Hexagonal MgCo5 from first principles

MgCo5 was derived from MgRh5 (P-62m) by replacing Rh by Co.

How was it computed?
Structure relaxed by PBEsol in a DFT program. Relaxed separately: the hybrid HSE06 and the machine-learned potential PET-OMat-S.

Computing times, on virtual CPUs of a shared Intel Xeon server
Method | k-points | One run
PBEsol | 10×10×9 | 2.2 min on 1 CPU
r2SCAN | 10×10×9 | 3.8 min on 1 CPU
HSE06 | 8×8×7 | 4.3 min on 8 CPUs
PET-OMat-S | n/a | under 1 s on 1 CPU
PBEsol+DMFT (w2dynamics) | 14×16×16 | not given
One run is the wall time to compute the 6-atom cell from scratch, at fixed geometry with those k-points, plus any analysis of its bands, orbitals and charges, which differs between methods. DMFT's k-points and times are for primitive cells, which can have fewer atoms, and one run covers its bands and all the iterations of its loop.

HSE06 tends to make a metal's bands too wide and its moments too large, so a GGA is often nearer to measurement. The density of states is a broadened average over interpolated bands, and can be 20% or more from the value at the Fermi level itself. Bulk MgCo5 was computed with parallel spins. At its relaxed geometry under PBEsol, the lower of two antiparallel starts ends about 80 meV per magnetic atom higher, and no other order was tried. A review of the runs doubts the highest phonon at Γ from HSE06, as the run may have ended in a false, metastable or unconverged electronic or spin state.

Where are the atoms?
{"space_group": "P-62m (No. 189)", "abc_angstrom": [4.381, 4.381, 4.064], "angles": [90, 90, 120], "sites": [["Mg", "1a", 0, 0, 0], ["Co", "2c", 0.3333, 0.6667, 0], ["Co", "3g", 0, 0.3605, 0.5]]}

What is known of its stability?
At 0 K, PBEsol finds no imaginary vibration at the zone centre, though HSE06 finds it unstable, with imaginary vibration at the zone centre (down to 668i cm⁻¹). r2SCAN in a DFT program relaxes the crystal into a higher symmetry, or very nearly so. In PBEsol it is unstable against its elements.

What does the calculation predict?
Property | PBEsol | HSE06 | PET-OMat-S
Formation energy (eV/atom) | 0.142 | n/a | 0.120
Spin moment per atom (μB) | 1.21 | 1.59 | n/a
Volume per atom (Å³) | 11.26 | n/a | 11.81
Bulk modulus (GPa) | 151 | n/a | 113
Density of states at E_F (states/eV per atom) | 0.98 | 0.36 | n/a
Shear modulus (GPa) | 65 | n/a | 45
Debye temperature from elasticity (K) | 428 | n/a | 360
Highest phonon at Γ (cm⁻¹) | 376 | n/a | 355

It has no band gap in PBEsol, and the states at the Fermi level are mainly Co d. It has none in HSE06 either. The hybrid HSEsol in a DFT program has no result, as it relaxes the crystal to another structure. Dynamical mean-field theory (PBEsol+DMFT in w2dynamics; U = 7.3 eV and J = 0.88 eV on Co d) describes the paramagnet at 600 K. Such results depend on U and J. The paramagnet is a Fermi liquid. It has a mass enhancement of 2.3 and unscreened d moments of up to 0.7 μB.